Computed properties of NbNiAl2 (I4/mmm)

NbNiAl2 was built from TiCoAl2 (I4/mmm; itself made from TiAl3 by substitution) by replacing Co by Ni, then replacing Ti by Nb.

The geometry is from PBE (our DFT code, 420 eV cutoff) under symmetry constraints. Values from r2SCAN (our DFT code) and PBEsol (VASP) follow a separate relaxation.

Computing times, on virtual CPUs of a shared Intel Xeon (Granite Rapids) server
Method | k-points | One run
PBE (our DFT code) | 11×11×11 | 31 s on 1 CPU
PBEsol (VASP) | 11×11×11 | not given
r2SCAN (our DFT code) | 11×11×11 | 17 s on 1 CPU
One run is the wall time to compute the 4-atom cell from scratch, at fixed geometry with those k-points, plus any analysis of its bands, orbitals and charges, which differs between methods.

A machine-learned potential finds that this structure, once disturbed, distorts and gains at least 191 meV per atom. The density of states is a broadened average over interpolated bands, and can be 20% or more from the value at the Fermi level itself. The properties listed below are for a state with no moment on Ni. The Fermi velocity is from interpolated bands, which at times puts it 10 to 20% too low.

The crystal is tetragonal (I4/mmm). Its primitive cell in POSCAR format:
NbNiAl2
1.0
0 0 -4.4878
0 -4.4878 0
-2.9124 2.2439 -2.2439
Al Nb Ni
2 1 1
Direct
0.75 0.75 0.5
0.25 0.25 0.5
0 0 0
0.5 0.5 0

At 0 K, PBE finds it unstable against strain, though PBE in the program VASP finds no imaginary vibration at the zone centre. The machine-learned potential MACE-MPA-0 relaxes the crystal into a higher symmetry, or very nearly so.

Property | PBE | r2SCAN | PBEsol
Formation energy (eV/atom) | −0.170 | −0.177 | −0.165
Volume per atom (Å³) | 14.66 | 14.36 | 14.21
Density of states at E_F (states/eV per atom) | 0.84 | 0.70 | 0.83
Highest phonon at Γ (cm⁻¹) | 324 | 345 | n/a
Mean Fermi velocity (10⁵ m/s) | 2.8 | 3.1 | 2.8

It has no band gap in PBE, and the states at the Fermi level are mainly Nb d.